Relaxed structures: PtPd8

One point defect at a time was put into PtPd8: Pd vacancy (next to 10 Pd and 2 Pt); B interstitial; O interstitial. The perfect cell has 27 atoms. Its lattice was held, and the atoms relaxed.

A neutral Pd vacancy (next to 10 Pd and 2 Pt) in PtPd8 (I4/mmm), 27-atom cell, relaxed in r2SCAN:
{"group": "Fmm2", "cell": {"a": 11.722, "b": 11.75, "c": 11.722}, "sites": [["Pd", "4a", 0, 0, 0.3333], ["Pd", "8c", 0, 0.1643, 0.8313], ["Pd", "8c", 0, 0.1666, 0.1663], ["Pd", "8d", 0.1615, 0, 0.5034], ["Pd", "8d", 0.1643, 0, 0.831], ["Pd", "8d", 0.1677, 0, 0.1664], ["Pd", "16e", 0.163, 0.1641, 0.6666], ["Pd", "16e", 0.1667, 0.1666, 0.333], ["Pd", "16e", 0.1669, 0.1664, 0.0002], ["Pt", "4a", 0, 0, 0.9993], ["Pt", "8c", 0, 0.165, 0.5023]]}

A neutral Pd vacancy (next to 10 Pd and 2 Pt) in PtPd8 (I4/mmm), 27-atom cell, relaxed in PBEsol:
{"group": "Fmm2", "cell": {"a": 11.634, "b": 11.644, "c": 11.634}, "sites": [["Pd", "4a", 0, 0, 0.6663], ["Pd", "8c", 0, 0.1644, 0.1687], ["Pd", "8c", 0, 0.1668, 0.8336], ["Pd", "8d", 0.1621, 0, 0.4968], ["Pd", "8d", 0.1644, 0, 0.1689], ["Pd", "8d", 0.1677, 0, 0.8335], ["Pd", "16e", 0.1633, 0.1642, 0.3334], ["Pd", "16e", 0.1667, 0.1666, 0.6669], ["Pd", "16e", 0.1669, 0.1664, 0.9998], ["Pt", "4a", 0, 0, 0.0009], ["Pt", "8c", 0, 0.165, 0.4979]]}

A neutral B interstitial in PtPd8 (I4/mmm), 27-atom cell, relaxed in r2SCAN:
{"group": "Fmm2", "cell": {"a": 11.722, "b": 11.75, "c": 11.722}, "sites": [["B", "4a", 0, 0, 0.1648], ["Pd", "4a", 0, 0, 0.3387], ["Pd", "4a", 0, 0, 0.6669], ["Pd", "8c", 0, 0.1671, 0.8336], ["Pd", "8c", 0, 0.1735, 0.1673], ["Pd", "8d", 0.1664, 0, 0.4999], ["Pd", "8d", 0.1673, 0, 0.8335], ["Pd", "8d", 0.1737, 0, 0.1671], ["Pd", "16e", 0.167, 0.1669, 0.6668], ["Pd", "16e", 0.1672, 0.1674, 0.9995], ["Pd", "16e", 0.1675, 0.1675, 0.3342], ["Pt", "4a", 0, 0, 0.9919], ["Pt", "8c", 0, 0.1666, 0.4999]]}

A neutral B interstitial in PtPd8 (I4/mmm), 27-atom cell, relaxed in PBEsol:
{"group": "Fmm2", "cell": {"a": 11.634, "b": 11.644, "c": 11.634}, "sites": [["B", "4a", 0, 0, 0.8346], ["Pd", "4a", 0, 0, 0.3332], ["Pd", "4a", 0, 0, 0.6606], ["Pd", "8c", 0, 0.1672, 0.1664], ["Pd", "8c", 0, 0.1739, 0.8327], ["Pd", "8d", 0.1666, 0, 0.5001], ["Pd", "8d", 0.1673, 0, 0.1666], ["Pd", "8d", 0.174, 0, 0.8329], ["Pd", "16e", 0.167, 0.1669, 0.3332], ["Pd", "16e", 0.1672, 0.1673, 0.0005], ["Pd", "16e", 0.1675, 0.1675, 0.6659], ["Pt", "4a", 0, 0, 0.0085], ["Pt", "8c", 0, 0.1667, 0.5001]]}

A neutral O interstitial in PtPd8 (I4/mmm), 27-atom cell, relaxed in r2SCAN:
{"group": "I-4m2", "cell": {"a": 8.289, "c": 11.75}, "sites": [["O", "2c", 0, 0.5, 0.25], ["Pd", "8g", 0.1662, 0.1662, 0.5], ["Pd", "8i", 0, 0.311, 0.3428], ["Pd", "8i", 0, 0.3332, 0.0004], ["Pd", "8i", 0, 0.3343, 0.6666], ["Pd", "16j", 0.1651, 0.1672, 0.8339], ["Pt", "2a", 0, 0, 0], ["Pt", "4e", 0, 0, 0.334]]}

A neutral O interstitial in PtPd8 (I4/mmm), 27-atom cell, relaxed in PBEsol:
{"group": "I-4m2", "cell": {"a": 8.226, "c": 11.644}, "sites": [["O", "2c", 0, 0.5, 0.25], ["Pd", "8g", 0.1663, 0.1663, 0.5], ["Pd", "8i", 0, 0.3114, 0.3431], ["Pd", "8i", 0, 0.3332, 0.0002], ["Pd", "8i", 0, 0.3342, 0.6666], ["Pd", "16j", 0.1654, 0.1671, 0.8337], ["Pt", "2a", 0, 0, 0], ["Pt", "4e", 0, 0, 0.334]]}
